Crystal record: NaBSiS4 (I-4)

NaBSiS4 was derived from LiBSiS4 (I-4) by replacing Li by Na.

How was it computed?
The geometry is from r2SCAN (VASP, 520 eV cutoff) under symmetry constraints. Single-point runs followed with the hybrid HSE06 (Quantum ESPRESSO).

Computing times, on virtual CPUs of a shared Intel Xeon server
Method | k-points | One run
r2SCAN (VASP) | 7×7×7 | not given
LAK (VASP) | 7×7×7 | not given
HSE06 (Quantum ESPRESSO) | 4×4×4 | 7 min on 16 CPUs
DD-RSH-CAM (VASP) | 4×4×4 | not given
HSE06+BSE (VASP) | 6×6×6 | not given
One run is the wall time to compute the 7-atom cell from scratch, at fixed geometry with those k-points, plus any analysis of its bands, orbitals and charges, which differs between methods. One run of DD-RSH-CAM (VASP) leaves out the run for its permittivity. The time of a method with +BSE in its name includes its semilocal bands and screening, but not the run whose gap it borrows.

The formation energy's elemental references include the S8 molecule. A mobility here is the drift mobility that phonons alone allow, with no impurities, defects or alloy disorder; a Hall mobility can be 0.6 to 2 times that. It is from the Boltzmann equation at the r2SCAN geometry, with bands fitted to a separate HSE06 run and spin–orbit coupling added. The phonons and couplings are PBEsol's, as the program for them takes no meta-GGA. The phonons are adjusted to match the speeds of sound and zone-centre vibrations of r2SCAN (VASP), and PBEsol's permittivity is lowered by a rule tuned to measured ones. In tests with r2SCAN the mobility was 0.7 to 1.2 times the highest measured one for the purest crystals (Si, Ge, GaAs and InP). Across 33 crystals this ratio was typically 1.3, as it was with PBEsol, and between 0.8 and 5 in four cases out of five. A change of under about 10% can be numerical. For electrons and holes, two kinds of valley lie so close in energy that HSE06's usual error could change the mobility greatly.

Where are the atoms?
The crystal is tetragonal (I-4). Its primitive cell in extended XYZ format, in Å:
7
Lattice="-2.9484 2.9484 4.0467 2.9484 -2.9484 4.0467 2.9484 2.9484 -4.0467" pbc="T T T"
Na 0 0 0
B 2.948 0 2.023
Si 0 0 4.047
S 1.525 -0.986 2.913
S 1.962 1.423 1.134
S 1.423 3.935 -1.134
S 0.986 1.525 5.18

What does the calculation predict?
Property | r2SCAN | HSE06
Band gap (eV) | 3.94 | 4.57
Formation energy (eV/atom) | −0.814 | n/a
Volume per atom (Å³) | 20.10 | n/a
Electron mobility at 300 K (mean over directions), in cm²/(V s) | 22.7 | n/a

In r2SCAN the gap is nearly direct; the valence edge is mainly S p. Excitons were added by the Bethe-Salpeter equation (HSE06+BSE, in VASP), on PBEsol bands moved rigidly to the gap of HSE06. The equation's k-mesh and limited bands can put its refractive index 5% off, or 10% near the absorption edge. HSE06's gap is often 1 to 3 eV too narrow in a wide-gap crystal, and about 1 eV in a thin film, which puts the excitons too low by as much, and an index up to 15% too high. In HSE06+BSE, the mean refractive index at 589 nm is 2.46.

What is known of its stability?
At 0 K, r2SCAN finds no imaginary vibration at the zone centre.